Relaxed structures: Rb2NiTe2

Films of Rb2NiTe2 with (010) faces were cut to different thicknesses. Each has the bulk's composition, and bare surfaces. Indices refer to the conventional cell of the ordered crystal (Immm). The in-plane lattice was held at the bulk's, and all atoms relaxed.

The (010) surface of Rb2NiTe2 (Immm), 8.2 Å film, relaxed in PBE:
10
Lattice="3.9096 0 0 0 10.9106 0 0 0 20.3993" pbc="T T F"
Te 0.004 5.455 6.845
Rb 0.004 2.328 8.241
Rb 0.004 8.582 8.241
Ni 1.959 5.455 8.531
Te 1.959 0 10.219
Te 0.004 5.455 10.18
Ni 0.004 0 11.868
Rb 1.959 3.127 12.158
Rb 1.959 7.784 12.158
Te 1.959 0 13.555

The (010) surface of Rb2NiTe2 (Immm), 12.3 Å film, relaxed in PBE:
15
Lattice="3.9096 0 0 0 10.9106 0 0 0 24.4859" pbc="T T F"
Te 0.005 5.455 6.62
Rb 0.005 2.367 8.277
Ni 1.96 5.455 8.293
Rb 0.005 8.543 8.277
Te 0.005 5.455 9.956
Te 1.96 0 10.557
Ni 0.005 0 12.243
Rb 1.96 3.326 12.243
Rb 1.96 7.585 12.243
Te 1.96 0 13.929
Te 0.006 5.455 14.53
Rb 0.005 2.367 16.208
Ni 1.96 5.455 16.192
Rb 0.005 8.543 16.208
Te 0.006 5.455 17.865

The (010) surface of Rb2NiTe2 (Immm), 16.3 Å film, relaxed in PBE:
20
Lattice="3.9096 0 0 0 10.9106 0 0 0 28.5726" pbc="T T F"
Te 0.005 5.455 6.697
Rb 0.007 2.375 8.268
Rb 0.007 8.536 8.268
Ni 1.96 5.455 8.379
Te 0.005 5.455 10.041
Te 1.962 0 10.376
Ni 0.007 0 12.026
Rb 1.96 3.335 12.29
Rb 1.96 7.576 12.29
Te 1.962 0 13.694
Te 0.006 5.455 14.879
Rb 0.008 2.121 16.283
Rb 0.008 8.79 16.283
Ni 1.961 5.455 16.547
Te 0.006 5.455 18.196
Te 1.963 0 18.532
Ni 0.009 0 20.194
Rb 1.961 3.081 20.305
Rb 1.961 7.83 20.305
Te 1.964 0 21.876
